Crystal record: NaLiTi4O8 (F-43m)

NaLiTi4O8 was modelled from KLiTi4O8 (F-43m; itself made from LiTi2O4 by substitution) by replacing K by Na.

PBE: plane-wave DFT (VASP), gave the structure
MACE-MPA-0: machine-learned potential, relaxed for itself

Computing times, on virtual CPUs of a shared server
Method | k-points | One run
PBE (VASP) | 6×6×6 | 4.1 min on 2 CPUs
MACE-MPA-0 | n/a | under 1 s on 1 CPU
One run is the wall time to compute the 14-atom cell from scratch, at fixed geometry with those k-points, plus any analysis of its bands, orbitals and charges, which differs between methods.

The density of states is a broadened average over interpolated bands, and can be 20% or more from the value at the Fermi level itself. PBE often misses the gap of magnetic compounds like this one. The spins were started parallel, and another order may lie lower.

Cubic, F-43m (No. 216), with a = 8.591 Å
Li 4a (0, 0, 0)
O 16e (0.107, 0.107, 0.607), 16e (0.139, 0.139, 0.139)
Na 4d (1/4, 1/4, 3/4)
Ti 16e (0.125, 0.125, 0.375)

Property | PBE | MACE-MPA-0
Formation energy (eV/atom) | −2.813 | −2.938
Spin moment per atom (μB) | 0.02 | n/a
Volume per atom (Å³) | 11.32 | 11.33
Bulk modulus (GPa) | n/a | 130
Density of states within 0.4 eV of E_F (states/eV per atom) | 0.35 | n/a

It has no band gap in PBE, and the states at the Fermi level are mainly Ti d.

At 0 K, MACE-MPA-0 finds no imaginary vibration at the zone centre.